Computed properties of HfTaZr2Ti4Si8 (Cm)

HfTaZr2Ti4Si8 was derived from HfZrTi2Si4 (Pm; itself made from TiSi by substitution) by replacing 50% of the Hf by Ta in an ordered pattern.

How was it computed?
Structure relaxed by PBEsol in the program VASP. Relaxed separately: the machine-learned potential PET-OMat-S.

Computing times, on virtual CPUs of a shared server
Method | k-points | One run
PBEsol (VASP) | 6×6×6 | 2.6 min on 8 CPUs
revTPSS (VASP) | 6×6×6 | 5.9 min on 16 CPUs
PET-OMat-S | n/a | under 1 s on 1 CPU
One run is the wall time to compute the 16-atom cell from scratch, at fixed geometry with those k-points, plus any analysis of its bands, orbitals and charges, which differs between methods.

The density of states is a broadened average over interpolated bands, and can be 20% or more from the value at the Fermi level itself.

What does the calculation predict?
Formation energy (eV/atom): PBEsol gives −0.848, PET-OMat-S gives −0.768
Volume per atom (Å³): PBEsol gives 15.51, PET-OMat-S gives 15.94
Bulk modulus (GPa): PET-OMat-S gives 148
Density of states within 0.4 eV of E_F (states/eV per atom): PBEsol gives 0.37

It has no band gap in PBEsol.

What is known of its stability?
At 0 K, PET-OMat-S finds no imaginary vibration in a supercell of 64 atoms.

Where are the atoms?
The crystal is monoclinic (Cm). Its primitive cell in POSCAR format:
HfTaZr2Ti4Si8
1.0
-5.0905 3.6899 0.0183
5.0905 3.6899 -0.0183
0.0241 3.6899 -6.6041
Si Ti Zr Ta Hf
8 4 2 1 1
Direct
0.0891 0.942 0.469
0.5835 0.4445 0.4721
0.1514 0.2946 0.5562
0.6492 0.7924 0.5562
0.3071 0.6655 0.0321
0.8024 0.1608 0.0321
0.9588 0.6001 0.9411
0.4582 0.1 0.9418
0.8503 0.4761 0.6735
0.3504 0.9761 0.6735
0.2722 0.4022 0.8256
0.7743 0.9021 0.8235
0.9753 0.8472 0.1761
0.4767 0.3486 0.1761
0.4011 0.7735 0.3254
0.9001 0.2743 0.3256